Mo2RuAg (P4mm)

This crystal was modelled from Mo2RuCu (P4mm; itself made from TiCu by substitution) by replacing Cu by Ag.

How was it computed?
The geometry is from r2SCAN (our DFT code, 500 eV cutoff) under symmetry constraints. Values from PBEsol (our DFT code) follow a separate relaxation.

Computing times, on virtual CPUs of a shared AMD EPYC server
Method | k-points | One run
r2SCAN (our DFT code) | 12×12×7 | 62 s on 1 CPU
PBEsol (our DFT code) | 12×12×7 | 33 s on 1 CPU
r2SCAN+D3(BJ)-ATM (our DFT code) | 12×12×7 | 86 s on 1 CPU
TM (VASP) | 12×12×7 | not given
HSE06 (our DFT code) | 10×10×6 | 1.8 min on 4 CPUs
One run is the wall time to compute the 4-atom cell from scratch, at fixed geometry with those k-points, plus any analysis of its bands, orbitals and charges, which differs between methods.

A machine-learned potential finds that this structure, once disturbed, distorts and gains at least 78 meV per atom. The plasma energy is the unscreened one, from the bands' slopes on the Fermi surface, which was sampled on a fine grid of its own, and not on the k-mesh. It is not the plasmon's energy, which is shifted by transitions between bands. Among metals that have been measured, Drude fits to optical data mostly come within 10% of such values for simple and noble metals. They are up to about 40% lower for transition metals and their compounds, and lower still for strongly correlated ones. The mean over directions is a root mean square. The product ρλ of resistivity and mean free path follows from the Fermi surface alone, which was sampled on a fine grid of its own, and not on the k-mesh. It assumes one mean free path λ for all electrons, and gives neither ρ nor λ by itself. The smaller it is, the less resistivity a thin film's or wire's surfaces add. As a guide to real films it is rough: among metals that have been measured, fits to resistivity against thickness match it for some, and are larger for most, at times tenfold. The mean over directions is a harmonic one.

Where are the atoms?
The crystal is tetragonal (P4mm). Its primitive cell in JSON:
{"lattice_angstrom": [[3.2038, 0.0, 0.0], [0.0, 3.2038, 0.0], [0.0, 0.0, 6.1292]], "species": ["Ag", "Mo", "Mo", "Ru"], "fractional": [[0.5, 0.5, 0.1206], [0.0, 0.0, 0.3981], [0.5, 0.5, 0.6357], [0.0, 0.0, 0.8455]]}

What is known of its stability?
At 0 K, PBEsol finds almost no stiffness against one strain. In r2SCAN it is unstable against its elements.

What does the calculation predict?
Property | Method and value
Formation energy (eV/atom) | r2SCAN gives 0.427, PBEsol gives 0.410
Volume per atom (Å³) | r2SCAN gives 15.73, PBEsol gives 15.34
Drude plasma energy (mean over directions), in eV | r2SCAN gives 3.92, PBEsol gives 3.73
Resistivity times mean free path, ρλ (mean over directions), in 10⁻¹⁶ Ω m² | r2SCAN gives 12.3, PBEsol gives 12.0

It has no band gap in r2SCAN, and the states at the Fermi level are mainly Mo d and Ru d. It has none in HSE06 either.